Relaxed structures: ScAuO3

One point defect at a time was put into ScAuO3: Sc-on-Au antisite (site 1 of 2); Au vacancy (site 2 of 2); Au interstitial. The perfect cell has 30 atoms. Its lattice was held, and the atoms relaxed.

ScAuO3 (Cmmm), relaxed in PBEsol:
{"group": "Cmmm", "cell": {"a": 8.058, "b": 10.016, "c": 3.154}, "sites": [["Au", "2a", 0, 0, 0], ["Au", "2b", 0, 0.5, 0], ["O", "4j", 0, 0.1315, 0.5], ["O", "8p", 0.1692, 0.36, 0], ["Sc", "4f", 0.25, 0.25, 0.5]]}

ScAuO3 (Cmmm), relaxed in r2SCAN+D3(BJ):
{"group": "Cmmm", "cell": {"a": 8.026, "b": 10.071, "c": 3.151}, "sites": [["Au", "2a", 0, 0, 0], ["Au", "2b", 0, 0.5, 0], ["O", "4j", 0, 0.1315, 0.5], ["O", "8p", 0.1702, 0.3607, 0], ["Sc", "4f", 0.25, 0.25, 0.5]]}

A neutral Sc-on-Au antisite (site 1 of 2) in ScAuO3 (Cmmm), 30-atom cell, relaxed in r2SCAN:
30
Lattice="-4.0348 -5.0428 -3.1595 -4.0348 5.0428 -3.1595 8.0696 0 -3.1595" pbc="T T T"
Sc 1.935 -2.412 -7.94
O -0.02 -1.356 -7.877
O -0.02 1.352 -7.877
Sc 1.935 2.408 -7.94
O -2.676 -1.425 -6.354
O -2.676 1.421 -6.354
O 1.69 -3.775 -6.314
O 2.673 -1.401 -6.332
Au -4.051 -0.002 -6.343
Au 0.008 -0.002 -6.32
O 2.673 1.397 -6.332
O 1.69 3.771 -6.314
Sc -2.185 -2.608 -4.752
Sc -2.185 2.604 -4.752
Sc 2.089 -2.453 -4.687
O 0.056 -1.332 -4.748
O 0.056 1.328 -4.748
Sc 2.089 2.449 -4.687
O -1.436 -3.692 -3.186
O -2.665 -1.424 -3.162
Au -4.024 -0.002 -3.171
Au 0.002 -0.002 -3.169
Sc 7.5 -0.002 -3.181
O -2.665 1.42 -3.162
O -1.436 3.688 -3.186
O 2.792 -1.392 -3.115
Au 4.192 -0.002 -3.131
O 2.792 1.389 -3.115
O -0.043 -1.342 -1.615
O -0.043 1.338 -1.615

A neutral Sc-on-Au antisite (site 1 of 2) in ScAuO3 (Cmmm), 30-atom cell, relaxed in PBEsol:
30
Lattice="-4.0288 -5.0079 -3.1535 -4.0288 5.0079 -3.1535 8.0575 0 -3.1535" pbc="T T T"
Sc 1.92 -2.39 -7.927
O -0.02 -1.348 -7.866
O -0.02 1.344 -7.866
Sc 1.92 2.386 -7.927
O 1.692 -3.746 -6.3
O -2.675 -1.419 -6.347
O 2.679 -1.399 -6.324
Au -4.047 -0.002 -6.333
Au 0.015 -0.002 -6.31
O -2.675 1.415 -6.347
O 2.679 1.395 -6.324
O 1.692 3.742 -6.3
Sc -2.211 -2.605 -4.746
Sc 2.094 -2.43 -4.672
O 0.07 -1.318 -4.74
O 0.07 1.314 -4.74
Sc 2.094 2.426 -4.672
Sc -2.211 2.601 -4.746
O -1.434 -3.664 -3.183
O -2.658 -1.417 -3.158
Au -4.014 -0.002 -3.167
Au 0.006 -0.002 -3.165
Sc 7.478 -0.002 -3.174
O -2.658 1.413 -3.158
O -1.434 3.66 -3.183
O 2.795 -1.387 -3.098
Au 4.191 -0.002 -3.118
O 2.795 1.383 -3.098
O -0.051 -1.331 -1.61
O -0.051 1.328 -1.61

A neutral Sc-on-Au antisite (site 1 of 2) in ScAuO3 (Cmmm), 30-atom cell, relaxed in r2SCAN+D3(BJ):
30
Lattice="-4.0128 -5.0356 -3.151 -4.0128 5.0356 -3.151 8.0256 0 -3.151" pbc="T T T"
Sc 1.929 -2.414 -7.918
O -0.018 -1.357 -7.854
O -0.018 1.353 -7.854
Sc 1.929 2.41 -7.918
O 1.686 -3.771 -6.296
O -2.66 -1.42 -6.338
O 2.653 -1.396 -6.314
Au -4.032 -0.002 -6.326
Au 0.003 -0.002 -6.303
O -2.66 1.416 -6.338
O 2.653 1.393 -6.314
O 1.686 3.767 -6.296
Sc -2.16 -2.596 -4.74
Sc 2.073 -2.45 -4.676
O 0.043 -1.335 -4.735
O 0.043 1.332 -4.735
Sc 2.073 2.446 -4.676
Sc -2.16 2.592 -4.74
O -1.436 -3.691 -3.178
O -2.645 -1.418 -3.153
Au -4.003 -0.002 -3.161
Au -0.002 -0.002 -3.16
Sc 7.472 -0.002 -3.171
O -2.645 1.414 -3.153
O -1.436 3.687 -3.178
O 2.774 -1.389 -3.109
Au 4.17 -0.002 -3.123
O 2.774 1.385 -3.109
O -0.041 -1.345 -1.612
O -0.041 1.341 -1.612

A neutral Au vacancy (site 2 of 2) in ScAuO3 (Cmmm), 30-atom cell, spin-polarized, relaxed in r2SCAN:
{"group": "C2/m", "cell": {"a": 10.249, "b": 10.086, "c": 8.666, "beta": 120.56}, "sites": [["Au", "2d", 0, 0.5, 0.5], ["Au", "4i", 0.1538, 0, 0.1649], ["Au", "4i", 0.1662, 0.5, 0.1667], ["O", "4g", 0, 0.1343, 0], ["O", "8j", 0.0298, 0.1689, 0.4395], ["O", "8j", 0.1065, 0.3587, 0.2793], ["O", "8j", 0.1905, 0.3665, 0.6732], ["O", "8j", 0.2251, 0.3636, 0.0507], ["Sc", "4f", 0.25, 0.25, 0.5], ["Sc", "8j", 0.0983, 0.2642, 0.8174]]}

A neutral Au vacancy (site 2 of 2) in ScAuO3 (Cmmm), 30-atom cell, spin-polarized, relaxed in PBEsol:
{"group": "C2/m", "cell": {"a": 10.232, "b": 10.016, "c": 8.653, "beta": 120.57}, "sites": [["Au", "2d", 0, 0.5, 0.5], ["Au", "4i", 0.1539, 0, 0.1649], ["Au", "4i", 0.1656, 0.5, 0.1656], ["O", "4g", 0, 0.1345, 0], ["O", "8j", 0.0295, 0.1705, 0.4399], ["O", "8j", 0.1068, 0.3583, 0.2785], ["O", "8j", 0.1898, 0.3668, 0.672], ["O", "8j", 0.2254, 0.3632, 0.0509], ["Sc", "4f", 0.25, 0.25, 0.5], ["Sc", "8j", 0.0984, 0.2652, 0.8168]]}

A neutral Au vacancy (site 2 of 2) in ScAuO3 (Cmmm), 30-atom cell, spin-polarized, relaxed in r2SCAN+D3(BJ):
{"group": "C2/m", "cell": {"a": 10.204, "b": 10.071, "c": 8.622, "beta": 120.42}, "sites": [["Au", "2d", 0, 0.5, 0.5], ["Au", "4i", 0.1541, 0, 0.165], ["Au", "4i", 0.1663, 0.5, 0.1665], ["O", "4g", 0, 0.1349, 0], ["O", "8j", 0.0301, 0.1673, 0.4394], ["O", "8j", 0.1065, 0.3587, 0.2793], ["O", "8j", 0.1903, 0.3661, 0.6733], ["O", "8j", 0.2251, 0.3639, 0.0498], ["Sc", "4f", 0.25, 0.25, 0.5], ["Sc", "8j", 0.0973, 0.2628, 0.818]]}

A neutral Au interstitial in ScAuO3 (Cmmm), 30-atom cell, spin-polarized, relaxed in r2SCAN:
31
Lattice="-4.0348 -5.0428 -3.1595 -4.0348 5.0428 -3.1595 8.0696 0 -3.1595" pbc="T T T"
Sc 1.767 -2.304 -7.863
O -0.113 -1.376 -7.871
O 0.111 1.374 -7.927
O 1.427 -3.63 -6.363
Au -0.114 0.024 -6.388
O -2.721 -1.453 -6.324
O 2.605 -1.413 -6.274
Au -4.035 -0.001 -6.318
Au 3.92 0.007 -6.311
O 2.502 1.326 -6.301
O -2.67 1.415 -6.349
O 1.532 3.718 -6.338
Au -7.955 -0.024 -6.25
O -0.18 -1.402 -4.984
O -0.102 1.506 -5.001
Sc 2.267 -2.74 -4.775
Sc 1.787 2.475 -4.772
Sc -2.018 -2.521 -4.738
Sc -2.018 2.521 -4.738
Sc -5.819 2.57 -4.707
O -3.851 -3.639 -4.49
O -3.931 3.538 -4.479
Au 1.117 -0.231 -3.784
O -1.312 -3.59 -3.153
O 2.853 -1.49 -3.177
Au 4.148 -0.008 -3.167
O 2.618 1.277 -3.186
O -2.62 -1.279 -3.133
O -2.856 1.488 -3.142
O -1.364 3.626 -3.128
Au -1.115 0.237 -2.54

A neutral Au interstitial in ScAuO3 (Cmmm), 30-atom cell, spin-polarized, relaxed in r2SCAN+D3(BJ):
31
Lattice="-4.0128 -5.0356 -3.151 -4.0128 5.0356 -3.151 8.0256 0 -3.151" pbc="T T T"
O -0.099 -1.378 -7.854
O 0.099 1.378 -7.901
Sc 1.786 -2.316 -7.846
Au -0.107 0.017 -6.369
O 1.435 -3.634 -6.35
O -2.693 -1.44 -6.305
O 2.577 -1.402 -6.254
Au -4.013 0 -6.302
Au 3.894 0.008 -6.296
O 2.481 1.323 -6.282
O -2.66 1.416 -6.327
O 1.532 3.713 -6.322
Au -7.919 -0.017 -6.235
O -0.151 -1.425 -4.971
O -0.096 1.501 -4.982
Sc 2.226 -2.72 -4.758
Sc 1.792 2.482 -4.756
Sc -2.007 -2.518 -4.726
Sc -2.007 2.518 -4.726
Sc -5.805 2.555 -4.697
O -3.861 -3.61 -4.481
O -3.916 3.535 -4.472
Au 1.119 -0.211 -3.771
O 2.841 -1.487 -3.164
Au 4.131 -0.008 -3.156
O 2.617 1.289 -3.174
O -1.32 -3.596 -3.147
O -2.618 -1.29 -3.128
O -2.842 1.487 -3.138
O -1.352 3.619 -3.125
Au -1.117 0.213 -2.534
